Relaxed structures from a DFT study of Ba on B's site in BN (P63/mmc)

They can include metastable forms and reference structures, such as a clean host or a free molecule. Learned potentials proposed many of the starting structures, and made any amorphous part.

A periodic cell (B47BaN48, charge -1), relaxed in r2SCAN+rVV10:
96
Lattice="3.7508 -6.4965 6.5286 -7.5016 0 6.5286 -5.001 -8.662 0" pbc="T T T"
B -1.332 -0.751 0.979
N 0.002 -1.423 1.156
N -2.506 -5.793 1.33
B -3.779 -5.02 1.315
B -1.267 -5.057 1.536
N -3.741 -3.578 1.528
N -1.25 -3.601 1.529
B -2.502 -2.875 1.533
B -0.004 -2.86 1.467
N -2.504 -1.439 1.481
Ba -5.011 -7.513 2.663
B -3.756 -12.271 4.877
N -5.016 -11.53 4.885
N -2.511 -11.537 4.856
B -2.497 -10.113 4.943
N -1.252 -9.38 4.9
N -0.002 -7.214 4.915
B 0.008 -5.76 4.904
N -1.265 -5.047 4.901
N 1.227 -5.031 4.932
B -6.25 -3.608 4.878
B -1.258 -3.602 4.901
N -4.998 -2.893 4.876
N -2.507 -2.88 4.931
B -5.021 -1.435 4.898
B -7.516 -10.099 4.998
N -8.753 -9.379 4.966
B -8.761 -7.928 4.964
B -1.239 -7.942 4.972
B -7.501 -5.769 4.978
N -6.24 -5.059 5.036
B -3.757 -3.604 4.951
B -5.007 -10.11 5.066
N -6.254 -9.374 5.138
N -3.757 -9.372 5.105
N -7.48 -7.217 5.055
N -2.504 -7.218 5.126
B -2.496 -5.768 5.056
N -3.754 -5.054 5.094
B -6.267 -7.939 5.314
B -3.733 -7.945 5.329
B -5.001 -5.756 5.262
N -5 -7.211 5.449
B 2.495 -5.754 5.411
N -2.739 -14.546 7.088
N -11.012 -8.062 7.1
B -11.165 -9.425 7.523
B -3.819 -13.743 7.622
B -9.941 -7.252 7.635
N -1.256 -12.149 7.732
N -3.752 -12.285 7.863
B -2.481 -11.511 7.856
N -9.993 -10.118 8.036
B -4.987 -11.56 8.111
N -2.519 -10.067 8.089
B -8.744 -9.385 8.12
B -1.252 -9.371 8.136
N -8.735 -7.939 8.082
B -0.01 -7.212 8.1
N -0.024 -5.768 8.064
N -6.249 -12.265 8.206
N -7.499 -10.102 8.245
N -4.998 -10.108 8.221
B -3.754 -9.364 8.23
N -1.254 -7.926 8.242
B -7.502 -7.212 8.242
N -7.512 -5.767 8.208
B -1.261 -5.047 8.233
N -6.263 -3.589 8.171
B -5 -2.886 8.198
B -7.5 -11.547 8.267
B -6.247 -9.383 8.285
N -6.253 -7.935 8.331
N -3.759 -7.922 8.338
B -2.503 -7.203 8.331
N -2.509 -5.763 8.338
B -6.266 -5.034 8.281
N -3.753 -3.602 8.304
B -5.007 -7.199 8.377
N -5.016 -5.756 8.364
B -3.759 -5.043 8.377
N -4.982 -11.552 11.34
N -7.494 -11.549 11.345
B -7.497 -10.117 11.349
B -4.994 -10.107 11.309
N -6.248 -9.389 11.31
N -3.741 -9.395 11.303
B -6.246 -12.278 11.372
B -6.233 -7.936 11.392
B -3.749 -7.93 11.386
N -6.226 -13.698 11.472
B -8.751 -12.303 11.457
N -4.999 -7.235 11.476
N -2.501 -7.232 11.48
N -8.752 -13.695 11.593
B -7.499 -14.416 11.942

A periodic cell (B47BaN48, charge +1, atomic moments summing to 1.6 μB), relaxed in r2SCAN+rVV10:
96
Lattice="3.7508 -6.4965 6.5286 -7.5016 0 6.5286 -5.001 -8.662 0" pbc="T T T"
N -3.573 -8.034 0.959
B -3.743 -5.031 1.234
B -1.269 -0.744 1.161
N -2.497 -5.771 1.34
N 0 -1.442 1.289
B -1.253 -5.048 1.544
N -1.253 -3.604 1.531
B -2.502 -2.885 1.476
B -0.002 -2.883 1.509
Ba -4.983 -7.314 3.005
B -3.756 -12.264 4.824
N -2.509 -11.535 4.8
N 1.241 -5.045 4.763
B -5 -1.445 4.845
N -5.007 -11.538 4.94
N -8.746 -9.382 4.925
N -1.255 -9.379 4.915
B -8.748 -7.94 4.933
N -0.01 -7.216 4.866
B -0.004 -5.771 4.859
N -4.999 -2.892 4.943
B -7.508 -10.105 5.037
B -2.501 -10.102 4.959
B -1.251 -7.941 4.997
N -1.261 -5.053 4.962
B -6.248 -3.61 4.977
B -3.755 -3.607 5.043
B -1.255 -3.607 4.962
N -2.504 -2.886 4.993
B -5.004 -10.114 5.147
B -7.507 -5.77 5.097
N -6.253 -9.376 5.226
N -3.755 -9.372 5.192
N -7.49 -7.221 5.163
N -2.509 -7.221 5.219
B -2.494 -5.769 5.163
N -6.244 -5.059 5.185
N -3.758 -5.058 5.227
B -3.73 -7.952 5.487
B -6.277 -7.949 5.475
B -5.005 -5.751 5.469
N -5.005 -7.217 5.657
N -2.651 -14.503 7.511
N -1.262 -12.132 7.608
B -3.799 -13.704 7.745
B -11.226 -9.426 7.71
B -2.522 -11.519 7.809
B -9.951 -7.212 7.755
N -3.764 -12.263 7.897
N 1.236 -7.943 7.935
N -9.988 -10.122 8.003
N -0.001 -10.093 7.982
B -0.011 -7.217 8.031
N -0.027 -5.774 7.992
B -5.007 -11.548 8.123
N -2.511 -10.091 8.079
B -8.745 -9.389 8.103
B -1.253 -9.378 8.082
N -8.734 -7.943 8.061
N -6.255 -12.27 8.178
B -7.505 -11.55 8.227
N -7.503 -10.107 8.236
N -5.003 -10.109 8.25
B -3.756 -9.382 8.245
N -1.253 -7.938 8.175
B -7.501 -7.214 8.236
N -7.513 -5.771 8.22
B -1.264 -5.05 8.153
N -6.259 -3.601 8.172
N -3.754 -3.611 8.241
B -5 -2.895 8.154
B -6.255 -9.387 8.297
N -6.257 -7.941 8.34
N -3.753 -7.94 8.333
B -2.501 -7.217 8.272
N -5.013 -5.768 8.333
N -2.508 -5.774 8.258
B -3.757 -5.052 8.299
B -6.263 -5.044 8.27
B -5.005 -7.214 8.361
N -8.749 -13.71 11.224
B -7.497 -14.434 11.263
N -6.233 -13.714 11.295
B -8.753 -12.269 11.28
B -6.245 -12.271 11.319
N -7.496 -11.547 11.286
B -7.501 -10.105 11.345
N -6.249 -9.385 11.337
B -6.253 -7.939 11.328
B -3.747 -7.943 11.291
N -5.001 -7.22 11.275
N -2.493 -7.222 11.273
B -4.999 -5.769 11.271
N -4.988 -11.554 11.414
B -4.997 -10.108 11.369
N -3.742 -9.392 11.37

A periodic cell (B47BaN48, charge +3), relaxed in r2SCAN+rVV10:
96
Lattice="3.7508 -6.4965 6.5286 -7.5016 0 6.5286 -5.001 -8.662 0" pbc="T T T"
N -3.616 -8.057 1.001
B -3.745 -5.024 1.082
N -2.515 -5.786 1.249
B -1.242 -0.747 1.217
N 0.005 -1.474 1.286
B -2.495 -2.893 1.433
B -1.269 -5.063 1.497
N -1.26 -3.621 1.506
B -0.003 -2.907 1.506
Ba -4.745 -7.003 3.018
B -3.763 -12.266 4.818
N -2.52 -11.535 4.75
N 1.238 -5.051 4.807
B -5.002 -1.45 4.85
N -5.013 -11.54 4.931
B -2.506 -10.103 4.92
N -8.751 -9.383 4.905
N -1.257 -9.381 4.887
B -8.749 -7.94 4.907
N -0.007 -7.222 4.902
B -0.008 -5.777 4.913
B -7.511 -10.107 5.026
B -1.251 -7.945 5.018
N -1.26 -5.057 5.031
B -6.247 -3.615 5.01
B -1.258 -3.611 4.997
N -4.999 -2.895 4.973
N -2.508 -2.89 5.021
B -5.01 -10.11 5.115
N -7.495 -7.223 5.124
B -7.506 -5.774 5.088
B -3.757 -3.61 5.103
N -6.259 -9.38 5.191
N -3.757 -9.379 5.16
B -2.492 -5.774 5.25
N -6.247 -5.061 5.228
N -2.505 -7.228 5.267
N -3.757 -5.057 5.318
B -6.276 -7.953 5.408
B -3.735 -7.968 5.481
B -5.01 -5.759 5.524
N -5.01 -7.233 5.644
N -1.29 -12.066 7.453
B -2.544 -11.498 7.734
B -11.225 -9.448 7.702
B -9.971 -7.24 7.678
N -2.588 -14.489 7.752
B -3.77 -13.7 7.798
N -3.769 -12.257 7.887
N -0.011 -10.082 7.868
N 1.242 -7.946 7.936
N -9.984 -10.144 7.986
N -2.521 -10.073 8.036
B -1.262 -9.37 8.023
N -8.741 -7.953 7.994
B 0 -7.213 8.048
N -0.012 -5.77 8.016
B -5.01 -11.544 8.127
B -8.75 -9.399 8.071
N -6.254 -12.273 8.203
B -7.507 -11.555 8.248
N -7.508 -10.112 8.227
B -3.767 -9.373 8.245
N -1.246 -7.934 8.178
B -7.509 -7.222 8.205
N -7.53 -5.781 8.207
B -1.256 -5.051 8.185
N -6.263 -3.62 8.197
B -5.007 -2.909 8.185
N -5.008 -10.108 8.252
B -6.259 -9.387 8.293
N -6.266 -7.945 8.339
B -2.499 -7.216 8.296
N -2.505 -5.775 8.299
B -6.273 -5.059 8.29
B -3.759 -5.056 8.342
N -3.756 -3.617 8.285
N -3.754 -7.935 8.358
B -5.013 -7.22 8.381
N -5.018 -5.775 8.365
N -8.755 -13.709 11.227
N -7.496 -11.551 11.243
B -7.507 -14.439 11.263
N -6.242 -13.717 11.286
B -8.762 -12.265 11.253
B -6.24 -12.272 11.288
B -7.503 -10.106 11.312
N -6.249 -9.391 11.326
B -6.253 -7.946 11.349
B -3.752 -7.947 11.307
N -5.004 -7.219 11.314
N -2.498 -7.227 11.276
B -5.004 -5.771 11.293
N -4.986 -11.554 11.386
B -4.993 -10.109 11.357
N -3.738 -9.394 11.379

A periodic cell (B47BaN48, atomic moments summing to 0.8 μB), relaxed in r2SCAN+rVV10:
96
Lattice="3.7508 -6.4965 6.5286 -7.5016 0 6.5286 -5.001 -8.662 0" pbc="T T T"
N -3.585 -7.999 0.956
B -3.738 -5.043 1.23
B -1.286 -0.707 1.168
N 0.002 -1.414 1.311
N -2.492 -5.781 1.356
N -3.753 -3.601 1.466
N -1.249 -3.599 1.535
B -2.502 -2.884 1.485
B -0.001 -2.856 1.515
B -1.255 -5.049 1.55
Ba -4.951 -7.356 2.886
B -3.756 -12.265 4.824
N -2.509 -11.536 4.796
N 1.24 -5.044 4.769
N -5.009 -11.538 4.929
N -8.749 -9.381 4.927
N -1.254 -9.381 4.915
B -8.752 -7.938 4.938
N -0.008 -7.216 4.873
B -0.003 -5.771 4.863
N -5 -2.891 4.938
B -5.003 -1.442 4.858
B -7.51 -10.103 5.026
B -2.501 -10.104 4.95
B -1.249 -7.941 4.994
N -1.26 -5.052 4.954
B -6.249 -3.61 4.971
B -3.756 -3.606 5.029
B -1.256 -3.606 4.954
N -2.505 -2.884 4.982
B -5.005 -10.112 5.122
N -7.493 -7.219 5.139
B -7.506 -5.771 5.08
B -2.495 -5.77 5.142
N -6.254 -9.377 5.193
N -3.754 -9.376 5.164
N -2.504 -7.22 5.197
N -6.245 -5.058 5.154
N -3.756 -5.055 5.193
B -6.272 -7.945 5.405
B -3.736 -7.949 5.418
B -5.003 -5.758 5.402
N -5.004 -7.217 5.58
N -2.655 -14.471 7.505
N -1.271 -12.103 7.554
B -11.192 -9.376 7.718
B -3.809 -13.738 7.766
B -2.531 -11.527 7.809
B -9.947 -7.258 7.769
N -3.771 -12.276 7.92
N 1.228 -7.947 7.95
N -9.976 -10.125 8.018
N -0.051 -5.781 8.03
B -5.004 -11.559 8.141
N -2.518 -10.096 8.091
B -8.736 -9.391 8.123
B -1.258 -9.387 8.091
N -8.708 -7.948 8.092
B -0.018 -7.223 8.051
N -6.257 -12.276 8.198
B -7.502 -11.554 8.244
B -3.758 -9.386 8.247
N -1.262 -7.947 8.19
B -7.491 -7.217 8.243
N -7.507 -5.769 8.221
B -1.274 -5.058 8.178
N -6.258 -3.594 8.169
N -3.752 -3.613 8.248
B -4.996 -2.886 8.16
N -7.494 -10.113 8.253
N -5.002 -10.116 8.256
B -6.249 -9.391 8.303
N -6.247 -7.944 8.339
N -3.757 -7.943 8.329
B -2.506 -7.222 8.278
N -5.014 -5.768 8.323
N -2.518 -5.78 8.268
B -3.761 -5.052 8.302
B -6.265 -5.037 8.264
B -5.005 -7.214 8.353
B -7.502 -14.431 11.324
N -8.751 -13.709 11.257
N -6.235 -13.713 11.31
B -8.753 -12.271 11.303
B -6.246 -12.273 11.332
N -7.496 -11.547 11.295
N -6.248 -9.385 11.347
B -6.251 -7.938 11.342
B -3.748 -7.94 11.314
N -5.001 -7.22 11.296
N -2.496 -7.222 11.297
B -4.999 -5.767 11.318
N -4.989 -11.553 11.411
B -7.5 -10.107 11.352
B -4.996 -10.107 11.374
N -3.743 -9.391 11.376

A periodic cell (B47BaN48, charge +2, atomic moments summing to 0.9 μB), relaxed in r2SCAN+rVV10:
96
Lattice="3.7508 -6.4965 6.5286 -7.5016 0 6.5286 -5.001 -8.662 0" pbc="T T T"
N -3.581 -8.031 0.983
B -1.275 -0.741 1.127
B -3.742 -5.037 1.25
N -0.007 -1.444 1.274
N -2.494 -5.77 1.357
N -3.758 -3.6 1.461
N -1.255 -3.6 1.527
B -2.507 -2.888 1.472
B -0.002 -2.884 1.505
B -1.251 -5.046 1.555
Ba -5.037 -7.354 3.022
B -3.755 -12.263 4.822
N -2.506 -11.535 4.805
N 1.24 -5.044 4.755
B -4.996 -1.445 4.847
N -5.005 -11.537 4.943
N -8.744 -9.382 4.938
N -1.255 -9.38 4.92
N -0.01 -7.216 4.859
B -0.006 -5.771 4.851
N -4.999 -2.891 4.941
B -2.502 -10.101 4.965
B -8.746 -7.941 4.952
B -1.25 -7.94 4.997
N -1.26 -5.052 4.959
B -6.248 -3.61 4.976
B -3.755 -3.607 5.044
B -1.253 -3.605 4.964
N -2.503 -2.886 4.998
B -7.504 -10.106 5.053
B -7.506 -5.77 5.11
B -5.003 -10.114 5.16
N -6.252 -9.376 5.249
N -3.754 -9.373 5.199
N -7.493 -7.22 5.187
N -2.505 -7.22 5.221
B -2.495 -5.769 5.163
N -6.246 -5.057 5.19
N -3.756 -5.055 5.227
B -6.275 -7.947 5.485
B -3.728 -7.95 5.482
B -5.002 -5.75 5.457
N -5.001 -7.214 5.649
N -2.643 -14.495 7.477
N -1.265 -12.138 7.639
B -3.8 -13.706 7.72
B -11.232 -9.427 7.699
B -2.528 -11.523 7.813
B -9.958 -7.208 7.771
N -3.772 -12.266 7.893
N 1.235 -7.946 7.913
N -9.992 -10.118 8.001
B -0.008 -7.214 8.016
N -0.03 -5.771 7.979
B -5.011 -11.546 8.127
N -2.513 -10.095 8.087
B -8.747 -9.389 8.111
B -1.257 -9.38 8.089
N -8.743 -7.943 8.077
N -6.257 -12.27 8.18
B -7.508 -11.55 8.234
N -7.504 -10.107 8.244
N -1.248 -7.937 8.176
N -7.514 -5.773 8.235
B -1.269 -5.05 8.153
N -6.258 -3.598 8.177
B -5.001 -2.89 8.161
N -5.005 -10.106 8.258
B -6.258 -9.383 8.305
B -3.755 -9.382 8.254
N -6.258 -7.937 8.347
N -3.752 -7.939 8.342
B -7.507 -7.217 8.25
B -2.499 -7.218 8.278
N -2.51 -5.777 8.267
B -3.758 -5.052 8.31
B -6.269 -5.039 8.284
N -3.756 -3.612 8.25
B -5.004 -7.214 8.373
N -5.018 -5.767 8.352
N -8.747 -13.711 11.234
B -7.496 -14.435 11.269
N -6.232 -13.714 11.309
B -8.751 -12.269 11.288
B -6.245 -12.271 11.331
N -7.496 -11.546 11.295
B -7.501 -10.105 11.349
N -6.248 -9.385 11.336
B -6.257 -7.939 11.32
B -3.747 -7.944 11.282
N -5.002 -7.221 11.266
N -2.493 -7.224 11.271
B -5.001 -5.769 11.27
N -4.989 -11.554 11.424
B -4.995 -10.108 11.369
N -3.742 -9.391 11.366

A periodic cell (B47BaN48, charge +2, atomic moments summing to 2.3 μB), relaxed in r2SCAN+rVV10:
96
Lattice="3.7508 -6.4965 6.5286 -7.5016 0 6.5286 -5.001 -8.662 0" pbc="T T T"
N -3.565 -8.042 0.979
B -3.73 -5.029 1.236
B -1.274 -0.742 1.154
N -2.497 -5.777 1.345
N -0.002 -1.438 1.29
N -1.253 -3.606 1.532
B -2.5 -2.887 1.466
B -0.005 -2.883 1.516
B -1.253 -5.05 1.55
Ba -5.003 -7.316 3
B -3.758 -12.262 4.824
N -2.509 -11.536 4.796
N 1.241 -5.045 4.772
B -5.001 -1.445 4.84
N -5.008 -11.536 4.938
N -8.748 -9.383 4.921
N -1.253 -9.381 4.912
B -8.75 -7.942 4.934
N -0.009 -7.216 4.865
B -0.006 -5.772 4.861
N -4.999 -2.891 4.937
B -7.51 -10.105 5.037
B -2.499 -10.103 4.954
B -1.248 -7.943 4.995
N -1.26 -5.052 4.962
B -6.248 -3.608 4.974
B -3.754 -3.606 5.041
B -1.255 -3.606 4.962
N -2.504 -2.885 4.99
B -5.004 -10.113 5.147
B -7.505 -5.77 5.099
N -6.254 -9.377 5.225
N -3.753 -9.376 5.183
N -7.495 -7.221 5.161
N -2.504 -7.221 5.217
B -2.493 -5.769 5.166
N -6.245 -5.057 5.182
N -3.755 -5.056 5.222
B -3.726 -7.955 5.469
B -6.279 -7.949 5.458
B -5.002 -5.747 5.451
N -5.003 -7.217 5.622
N -2.61 -14.48 7.485
N -1.265 -12.105 7.618
B -3.795 -13.712 7.741
B -11.225 -9.434 7.716
B -2.536 -11.516 7.812
B -9.945 -7.212 7.766
N -3.768 -12.27 7.902
N 1.237 -7.944 7.918
N -9.99 -10.129 8.007
N -0.002 -10.093 7.98
B -0.012 -7.219 8.016
N -0.023 -5.774 7.984
B -5.011 -11.549 8.131
N -2.515 -10.092 8.083
B -8.75 -9.39 8.105
B -1.256 -9.383 8.08
N -8.732 -7.943 8.068
N -6.257 -12.273 8.183
B -7.508 -11.548 8.235
N -7.508 -10.106 8.24
B -3.759 -9.379 8.249
N -1.251 -7.94 8.173
B -7.498 -7.212 8.242
N -7.514 -5.768 8.231
B -1.265 -5.053 8.15
N -6.264 -3.601 8.182
N -3.753 -3.611 8.247
B -5.003 -2.901 8.163
N -5.003 -10.11 8.256
B -6.258 -9.388 8.302
N -6.258 -7.943 8.34
N -3.753 -7.938 8.334
B -2.502 -7.216 8.274
N -2.507 -5.776 8.26
B -3.754 -5.051 8.309
B -6.263 -5.042 8.286
B -5.007 -7.214 8.365
N -5.012 -5.768 8.35
N -8.748 -13.709 11.23
B -7.498 -14.433 11.259
N -6.235 -13.715 11.294
B -8.752 -12.267 11.277
B -6.244 -12.271 11.319
N -7.495 -11.548 11.287
B -7.5 -10.107 11.342
N -6.248 -9.385 11.338
B -6.256 -7.94 11.326
B -3.746 -7.945 11.288
N -5.002 -7.22 11.281
N -2.496 -7.222 11.268
B -4.998 -5.767 11.279
N -4.987 -11.554 11.415
B -4.995 -10.108 11.368
N -3.742 -9.392 11.369

A periodic cell (B47BaN48, charge -2, atomic moments summing to 0.4 μB), relaxed in r2SCAN+rVV10:
96
Lattice="3.7508 -6.4965 6.5286 -7.5016 0 6.5286 -5.001 -8.662 0" pbc="T T T"
B -1.327 -0.706 1.091
N 0.013 -1.409 1.181
N -2.492 -5.778 1.306
B -3.782 -5.04 1.352
B -1.261 -5.044 1.511
N -3.752 -3.592 1.532
N -1.247 -3.589 1.508
B -2.516 -2.876 1.493
B 0 -2.842 1.461
Ba -5.054 -7.677 2.687
B -3.757 -12.27 4.863
N -5.017 -11.527 4.883
N -2.509 -11.536 4.863
N -1.251 -9.38 4.917
N -0.001 -7.213 4.906
B 0.008 -5.758 4.881
N -1.266 -5.046 4.889
N 1.226 -5.027 4.885
B -6.25 -3.608 4.877
B -1.258 -3.6 4.895
N -4.999 -2.892 4.877
N -2.506 -2.877 4.934
B -5.022 -1.432 4.903
B -7.514 -10.095 5.006
B -2.497 -10.113 4.958
N -8.752 -9.377 4.971
B -8.76 -7.926 4.965
B -1.236 -7.94 4.983
B -7.499 -5.77 4.972
N -6.239 -5.059 5.025
B -3.756 -3.603 4.955
B -5.007 -10.106 5.078
N -3.755 -9.37 5.119
N -7.482 -7.216 5.062
N -2.496 -7.215 5.144
B -2.497 -5.767 5.055
N -3.751 -5.048 5.103
N -6.255 -9.373 5.166
B -4.998 -5.76 5.231
B -6.263 -7.935 5.321
B -3.731 -7.938 5.321
N -4.997 -7.21 5.437
B 2.483 -5.757 5.418
N -2.758 -14.536 7.019
N -10.992 -8.059 7.087
B -3.821 -13.74 7.591
B -11.17 -9.416 7.56
B -9.949 -7.243 7.654
N -1.257 -12.181 7.813
N -3.761 -12.284 7.857
B -2.479 -11.531 7.894
N 1.212 -7.954 7.944
N -0.023 -5.773 8.049
B -4.987 -11.559 8.109
N -9.979 -10.116 8.052
N -2.522 -10.077 8.1
B -8.742 -9.378 8.143
B -1.257 -9.38 8.137
N -8.736 -7.931 8.117
B -0.017 -7.225 8.063
N -6.249 -12.264 8.203
N -5 -10.105 8.223
B -3.753 -9.368 8.229
N -1.265 -7.934 8.22
B -7.503 -7.203 8.249
N -7.504 -5.757 8.192
B -1.252 -5.049 8.227
N -6.256 -3.581 8.16
B -4.993 -2.878 8.201
B -7.496 -11.543 8.271
N -7.495 -10.098 8.259
B -6.246 -9.377 8.291
N -6.251 -7.928 8.336
N -3.76 -7.924 8.331
B -2.504 -7.207 8.319
N -2.503 -5.765 8.329
B -6.259 -5.025 8.267
N -3.746 -3.601 8.305
B -5.005 -7.195 8.376
N -5.01 -5.751 8.354
B -3.751 -5.042 8.371
N -4.982 -11.552 11.337
B -4.992 -10.106 11.31
N -6.247 -9.388 11.312
N -3.741 -9.392 11.304
B -6.247 -12.279 11.376
N -7.496 -11.547 11.354
B -7.495 -10.116 11.361
B -6.227 -7.932 11.389
B -3.751 -7.923 11.385
N -4.998 -7.226 11.441
N -6.228 -13.698 11.462
B -8.751 -12.309 11.457
N -2.5 -7.226 11.475
N -8.752 -13.696 11.589
B -7.498 -14.415 11.947

A periodic cell (B47BaN48, charge +1, atomic moments summing to 1.6 μB), relaxed in r2SCAN+rVV10:
96
Lattice="3.7508 -6.4965 6.5286 -7.5016 0 6.5286 -5.001 -8.662 0" pbc="T T T"
N -3.615 -8.004 1.072
B -1.295 -0.771 1.063
B -3.746 -5.049 1.333
N -0.019 -1.44 1.251
N -2.493 -5.771 1.401
N -3.763 -3.606 1.49
N -1.259 -3.605 1.521
B -2.513 -2.898 1.466
B -0.014 -2.884 1.481
B -1.254 -5.05 1.562
Ba -5.22 -7.491 3.017
N 1.22 -5.05 4.7
B -3.772 -12.271 4.799
N -2.522 -11.545 4.808
N -0.026 -7.224 4.813
B -0.025 -5.777 4.793
N -5.022 -11.543 4.933
N -1.271 -9.388 4.909
N -1.279 -5.056 4.906
B -1.272 -3.611 4.939
N -5.015 -2.9 4.927
B -5.015 -1.452 4.857
B -2.516 -10.112 4.961
N -8.762 -9.389 4.965
B -8.766 -7.948 4.993
B -1.268 -7.947 4.956
B -6.265 -3.618 4.954
B -3.771 -3.615 5.018
N -2.52 -2.89 4.991
B -7.523 -10.113 5.077
B -7.525 -5.778 5.124
B -2.514 -5.776 5.099
B -5.018 -10.122 5.167
N -3.769 -9.38 5.185
N -7.509 -7.229 5.226
N -2.522 -7.225 5.168
N -6.261 -5.067 5.162
N -3.774 -5.064 5.18
N -6.269 -9.386 5.282
B -3.74 -7.953 5.447
B -5.016 -5.759 5.421
B -6.288 -7.955 5.528
N -5.009 -7.219 5.634
N -2.72 -14.54 7.333
B -3.833 -13.712 7.661
N -1.262 -12.177 7.723
B -11.241 -9.41 7.726
B -2.524 -11.539 7.836
B -9.971 -7.21 7.844
N -3.777 -12.284 7.885
N 1.214 -7.957 7.877
N -0.049 -5.786 7.937
N -10.005 -10.12 8.006
B -0.034 -7.231 7.982
B -5.02 -11.56 8.116
N -2.519 -10.105 8.089
B -8.761 -9.391 8.125
B -1.264 -9.39 8.095
N -8.747 -7.947 8.113
B -1.282 -5.058 8.123
N -6.271 -3.602 8.147
B -5.014 -2.895 8.136
N -6.269 -12.28 8.162
B -7.518 -11.554 8.22
N -7.517 -10.112 8.244
N -5.013 -10.122 8.249
B -3.765 -9.394 8.238
N -1.27 -7.947 8.158
B -7.512 -7.218 8.248
N -7.514 -5.774 8.222
N -2.522 -5.782 8.237
N -3.766 -3.613 8.224
B -6.265 -9.398 8.295
N -6.267 -7.951 8.321
N -3.766 -7.949 8.317
B -5.017 -7.221 8.343
B -2.517 -7.225 8.253
N -5.021 -5.775 8.312
B -3.769 -5.055 8.278
B -6.269 -5.047 8.255
N -8.767 -13.721 11.221
N -5.017 -7.232 11.224
B -5.02 -5.778 11.233
B -7.515 -14.441 11.28
N -6.25 -13.726 11.341
B -8.768 -12.281 11.292
N -7.513 -11.557 11.318
N -6.266 -9.394 11.324
N -3.76 -9.401 11.35
B -3.763 -7.952 11.267
B -6.27 -7.949 11.284
N -2.509 -7.229 11.281
B -6.263 -12.283 11.36
N -5.007 -11.563 11.439
B -7.518 -10.115 11.352
B -5.014 -10.117 11.364

A periodic cell (B47BaN48, charge -1), relaxed in r2SCAN+rVV10:
96
Lattice="3.7508 -6.4965 6.5286 -7.5016 0 6.5286 -5.001 -8.662 0" pbc="T T T"
N -2.489 -5.812 1.203
B -3.772 -5.029 1.228
N 0.035 -1.442 1.183
B -1.285 -0.72 1.196
N -3.731 -3.594 1.447
B -2.495 -2.893 1.446
N -1.237 -3.621 1.462
Ba -4.634 -7.461 2.725
N 1.254 -5.063 4.839
B -5.001 -1.46 4.829
B -3.738 -12.287 4.896
N -2.498 -11.555 4.871
N -8.736 -9.399 4.894
N -1.242 -9.398 4.946
B -8.743 -7.947 4.876
N 0.006 -7.235 4.9
B -7.488 -5.789 4.942
B 0.017 -5.788 4.904
B -6.236 -3.629 4.868
N -4.982 -2.917 4.851
N -2.49 -2.903 4.945
N -4.995 -11.558 4.958
B -7.499 -10.117 4.969
B -2.487 -10.128 5.003
B -1.232 -7.96 5.021
N -7.468 -7.234 5
N -6.229 -5.076 5.035
N -1.245 -5.07 4.967
B -3.741 -3.627 4.959
B -1.241 -3.623 4.953
B -4.992 -10.129 5.115
N -6.239 -9.394 5.125
B -2.481 -5.788 5.13
N -3.741 -5.075 5.132
N -3.741 -9.394 5.189
N -2.49 -7.238 5.211
B -6.256 -7.955 5.272
B -4.997 -5.775 5.287
B -3.726 -7.964 5.413
N -4.997 -7.229 5.478
N -10.961 -8.109 6.952
B -11.155 -9.449 7.474
B -9.904 -7.274 7.49
N -2.598 -14.501 7.675
N -1.245 -12.16 7.714
B -3.75 -13.754 7.91
B -2.469 -11.537 7.94
N -3.738 -12.283 8.043
N -9.977 -10.133 7.995
N -8.724 -7.955 8.017
N 1.244 -7.969 7.953
B -8.757 -5.074 7.977
B -7.488 -2.879 7.962
N -2.505 -10.084 8.124
B -8.729 -9.403 8.077
B -1.241 -9.388 8.107
B 0.004 -7.228 8.084
N -7.502 -5.784 8.148
N -0.026 -5.787 8.085
N -6.247 -3.612 8.129
N -6.243 -12.281 8.23
B -4.976 -11.57 8.187
N -7.49 -10.118 8.241
N -1.246 -7.946 8.204
B -7.493 -7.227 8.195
B -6.256 -5.053 8.228
B -1.253 -5.067 8.224
B -4.989 -2.902 8.166
B -7.489 -11.564 8.263
N -4.992 -10.116 8.254
B -6.239 -9.397 8.284
B -3.742 -9.383 8.252
N -6.247 -7.949 8.314
N -3.751 -7.938 8.319
B -4.999 -7.218 8.346
B -2.491 -7.223 8.299
N -5.008 -5.774 8.328
N -2.507 -5.782 8.293
B -3.749 -5.061 8.334
N -3.744 -3.619 8.281
B -6.234 -12.299 11.329
N -4.973 -11.568 11.315
B -4.983 -10.126 11.306
N -6.238 -9.402 11.327
N -3.732 -9.413 11.296
B -3.727 -7.956 11.324
N -6.213 -13.719 11.373
B -8.742 -12.308 11.438
N -7.487 -11.565 11.354
B -7.488 -10.131 11.377
B -6.232 -7.955 11.364
N -2.488 -7.259 11.373
N -4.99 -7.237 11.351
B -4.971 -5.778 11.433
N -8.745 -13.726 11.475
B -7.474 -14.46 11.869
